Relaxed structures: Sn3GeSe8

In Sn3GeSe8, every Ge atom was replaced by Si or Zr. Each began in the structure of Sn3GeSe8, and the atoms and the lattice relaxed within its symmetry.

Sn3GeSe8 (P-3m1), relaxed in PBE+D3(BJ) (VASP):
{"group": "P-3m1", "cell": {"a": 3.788, "c": 23.841}, "sites": [["Ge", "1b", 0, 0, 0.5], ["Se", "2d", "1/3", "2/3", 0.1882], ["Se", "2d", "1/3", "2/3", 0.4387], ["Se", "2d", "1/3", "2/3", 0.6765], ["Se", "2d", "1/3", "2/3", 0.9324], ["Sn", "1a", 0, 0, 0], ["Sn", "2c", 0, 0, 0.2558]]}

Sn3ZrSe8 (P-3m1), held on the lattice of Sn3GeSe8, relaxed in PBE+D3(BJ) (VASP):
{"group": "P-3m1", "cell": {"a": 3.788, "c": 23.851}, "sites": [["Se", "2d", "1/3", "2/3", 0.1828], ["Se", "2d", "1/3", "2/3", 0.434], ["Se", "2d", "1/3", "2/3", 0.6824], ["Se", "2d", "1/3", "2/3", 0.9326], ["Sn", "1a", 0, 0, 0], ["Sn", "2c", 0, 0, 0.2503], ["Zr", "1b", 0, 0, 0.5]]}
